Relaxed structures: Mg3In3Si2

Superlattices of Mg3In3Si2 and Mg3In3Ge2 were built with (010) interfaces. Each has n planes of Si and then n of Ge, and n was varied. Indices refer to the conventional cell of the ordered crystal (Pm). Each stands free: its atoms and lattice relaxed, so the two kinds of layer share one in-plane lattice. The two pure crystals are given unstrained, in the same structure.

Mg3In3Si2 (Pm), relaxed in PBE (GPAW):
{"group": "Pm", "cell": {"a": 6.732, "b": 4.246, "c": 6.737, "beta": 108.15}, "sites": [["In", "1a", 0.096, 0, 0.3288], ["In", "1b", 0.7267, 0.5, 0.0442], ["In", "1b", 0.9002, 0.5, 0.6548], ["Mg", "1a", 0.275, 0, 0.9512], ["Mg", "1a", 0.5796, 0, 0.6865], ["Mg", "1b", 0.4212, 0.5, 0.3241], ["Si", "1a", 0.6862, 0, 0.3175], ["Si", "1b", 0.3152, 0.5, 0.6928]]}
